Tetragonal P2Se from first principles

P2Se was derived from As2Se (I41/amd) by replacing As by P.

How was it computed?
VASP relaxed the cell in PBEsol, with PBE PAW potentials (P, Se), a 450 eV cutoff, Gaussian smearing of 0.1 eV. A copy was also relaxed with the machine-learned potential PET-OMAD-S.

Computing times, on virtual CPUs of a shared server
Method | k-points | One run
PBEsol (VASP) | 9×9×9 | 52 s on 1 CPU
PET-OMAD-S | n/a | under 1 s on 1 CPU
One run is the wall time to compute the 6-atom cell from scratch, at fixed geometry with those k-points, plus any analysis of its bands, orbitals and charges, which differs between methods.

A machine-learned potential finds that this structure, once disturbed, distorts and gains at least 165 meV per atom. The density of states is a broadened average over interpolated bands, and can be 20% or more from the value at the Fermi level itself. The formation energy's elemental references include orthorhombic P.

What does the calculation predict?
Formation energy (eV/atom): PBEsol gives 0.185, PET-OMAD-S gives 0.145
Volume per atom (Å³): PBEsol gives 17.21, PET-OMAD-S gives 16.89
Bulk modulus (GPa): PET-OMAD-S gives 88
Density of states at E_F (states/eV per atom): PBEsol gives 0.36

It has no band gap in PBEsol, and the states at the Fermi level are mainly P p and Se p.

What is known of its stability?
At 0 K, PET-OMAD-S finds it unstable, with imaginary vibration at the zone centre (down to 40i cm⁻¹). In PBEsol it is unstable against its elements.

Where are the atoms?
Tetragonal, I41/amd (No. 141, origin choice 1), with a = 6.385 Å, c = 5.064 Å
P 8c (0, 1/4, 0.125)
Se 4b (0, 0, 1/2)